Relaxed structures: BaSr2Cu

One point defect at a time was put into BaSr2Cu: Cu vacancy; Sr vacancy (site 2 of 2); Sr-on-Ba antisite. The perfect cell has 28 atoms. Its lattice was held, and the atoms relaxed.

BaSr2Cu (R3m), relaxed in r2SCAN+rVV10:
{"group": "R3m", "cell": {"a": 4.42, "c": 32.475}, "sites": [["Ba", "3a", 0, 0, 0.0002], ["Cu", "3a", 0, 0, 0.8341], ["Sr", "3a", 0, 0, 0.2201], ["Sr", "3a", 0, 0, 0.4477]]}

A neutral Cu vacancy in BaSr2Cu (R3m), 28-atom cell, relaxed in r2SCAN:
{"group": "R3", "cell": {"a": 11.792, "c": 32.745}, "sites": [["Ba", "3a", 0, 0, 0.8572], ["Ba", "9b", 0.048, 0.2378, 0.5239], ["Ba", "9b", 0.1442, 0.7153, 0.8566], ["Cu", "9b", 0.0505, 0.2422, 0.6899], ["Cu", "9b", 0.142, 0.7167, 0.0229], ["Sr", "3a", 0, 0, 0.4082], ["Sr", "3a", 0, 0, 0.6386], ["Sr", "9b", 0.0478, 0.2386, 0.3043], ["Sr", "9b", 0.0486, 0.2405, 0.0768], ["Sr", "9b", 0.1407, 0.7142, 0.6365], ["Sr", "9b", 0.1429, 0.715, 0.4087]]}

A neutral Cu vacancy in BaSr2Cu (R3m), 28-atom cell, relaxed in PBEsol:
{"group": "R3", "cell": {"a": 11.547, "c": 31.64}, "sites": [["Ba", "3a", 0, 0, 0.7141], ["Ba", "9b", 0.0481, 0.2381, 0.3811], ["Ba", "9b", 0.1438, 0.7151, 0.7139], ["Cu", "9b", 0.0505, 0.2418, 0.547], ["Cu", "9b", 0.1423, 0.7169, 0.8801], ["Sr", "3a", 0, 0, 0.2663], ["Sr", "3a", 0, 0, 0.4946], ["Sr", "9b", 0.048, 0.2392, 0.9345], ["Sr", "9b", 0.0485, 0.2388, 0.1607], ["Sr", "9b", 0.1422, 0.7139, 0.4931], ["Sr", "9b", 0.1431, 0.7154, 0.2666]]}

A neutral Cu vacancy in BaSr2Cu (R3m), 28-atom cell, relaxed in r2SCAN+rVV10:
{"group": "R3", "cell": {"a": 11.694, "c": 32.475}, "sites": [["Ba", "3a", 0, 0, 0.5716], ["Ba", "9b", 0.0487, 0.8108, 0.2387], ["Ba", "9b", 0.1435, 0.4289, 0.5714], ["Cu", "9b", 0.05, 0.8088, 0.0722], ["Cu", "9b", 0.1418, 0.4246, 0.4053], ["Sr", "3a", 0, 0, 0.0198], ["Sr", "3a", 0, 0, 0.7905], ["Sr", "9b", 0.0473, 0.8079, 0.4591], ["Sr", "9b", 0.0486, 0.8098, 0.686], ["Sr", "9b", 0.142, 0.4271, 0.0182], ["Sr", "9b", 0.1428, 0.428, 0.7914]]}

A neutral Sr vacancy (site 2 of 2) in BaSr2Cu (R3m), 28-atom cell, relaxed in r2SCAN:
{"group": "R3", "cell": {"a": 11.792, "c": 32.745}, "sites": [["Ba", "3a", 0, 0, 0.5649], ["Ba", "9b", 0.0442, 0.2316, 0.228], ["Ba", "9b", 0.1492, 0.7214, 0.5704], ["Cu", "3a", 0, 0, 0.7342], ["Cu", "9b", 0.0459, 0.2375, 0.4011], ["Cu", "9b", 0.1281, 0.1038, 0.0975], ["Sr", "3a", 0, 0, 0.3472], ["Sr", "9b", 0.0456, 0.2242, 0.0226], ["Sr", "9b", 0.0567, 0.2451, 0.7858], ["Sr", "9b", 0.1369, 0.7141, 0.1193], ["Sr", "9b", 0.1528, 0.7247, 0.3472]]}

A neutral Sr vacancy (site 2 of 2) in BaSr2Cu (R3m), 28-atom cell, relaxed in PBEsol:
{"group": "R3", "cell": {"a": 11.547, "c": 31.64}, "sites": [["Ba", "3a", 0, 0, 0.1382], ["Ba", "9b", 0.0454, 0.2334, 0.8022], ["Ba", "9b", 0.148, 0.7192, 0.1405], ["Cu", "3a", 0, 0, 0.3061], ["Cu", "9b", 0.0477, 0.2389, 0.9722], ["Cu", "9b", 0.1313, 0.1062, 0.6667], ["Sr", "3a", 0, 0, 0.9186], ["Sr", "9b", 0.045, 0.2256, 0.5918], ["Sr", "9b", 0.0564, 0.2458, 0.3582], ["Sr", "9b", 0.1386, 0.7163, 0.6916], ["Sr", "9b", 0.1438, 0.7151, 0.9194]]}

A neutral Sr-on-Ba antisite in BaSr2Cu (R3m), 28-atom cell, relaxed in r2SCAN:
{"group": "R3", "cell": {"a": 11.792, "c": 32.745}, "sites": [["Ba", "9b", 0.0493, 0.2401, 0.0951], ["Ba", "9b", 0.142, 0.7147, 0.4286], ["Cu", "3a", 0, 0, 0.5947], ["Cu", "9b", 0.0482, 0.2386, 0.2609], ["Cu", "9b", 0.142, 0.7143, 0.5945], ["Sr", "3a", 0, 0, 0.2087], ["Sr", "3a", 0, 0, 0.4281], ["Sr", "3a", 0, 0, 0.9806], ["Sr", "9b", 0.0484, 0.2386, 0.647], ["Sr", "9b", 0.0488, 0.2383, 0.8759], ["Sr", "9b", 0.1441, 0.7138, 0.9806], ["Sr", "9b", 0.1441, 0.714, 0.2086]]}

A neutral Sr-on-Ba antisite in BaSr2Cu (R3m), 28-atom cell, relaxed in PBEsol:
{"group": "R3", "cell": {"a": 11.547, "c": 31.64}, "sites": [["Ba", "9b", 0.0486, 0.2394, 0.5237], ["Ba", "9b", 0.142, 0.7142, 0.8573], ["Cu", "3a", 0, 0, 0.0233], ["Cu", "9b", 0.048, 0.2385, 0.6896], ["Cu", "9b", 0.1421, 0.7143, 0.023], ["Sr", "3a", 0, 0, 0.4097], ["Sr", "3a", 0, 0, 0.6365], ["Sr", "3a", 0, 0, 0.8569], ["Sr", "9b", 0.0481, 0.2384, 0.0765], ["Sr", "9b", 0.0484, 0.2382, 0.3035], ["Sr", "9b", 0.1438, 0.7139, 0.4099], ["Sr", "9b", 0.1441, 0.7142, 0.6364]]}

A neutral Sr-on-Ba antisite in BaSr2Cu (R3m), 28-atom cell, relaxed in r2SCAN+rVV10:
{"group": "R3", "cell": {"a": 11.694, "c": 32.475}, "sites": [["Ba", "9b", 0.0478, 0.8087, 0.9524], ["Ba", "9b", 0.1426, 0.4267, 0.2858], ["Cu", "3a", 0, 0, 0.1195], ["Cu", "9b", 0.0476, 0.8086, 0.7864], ["Cu", "9b", 0.143, 0.428, 0.12], ["Sr", "3a", 0, 0, 0.2862], ["Sr", "3a", 0, 0, 0.506], ["Sr", "3a", 0, 0, 0.7333], ["Sr", "9b", 0.0472, 0.8108, 0.3998], ["Sr", "9b", 0.0473, 0.8108, 0.1729], ["Sr", "9b", 0.1432, 0.4281, 0.7334], ["Sr", "9b", 0.1439, 0.4284, 0.5055]]}
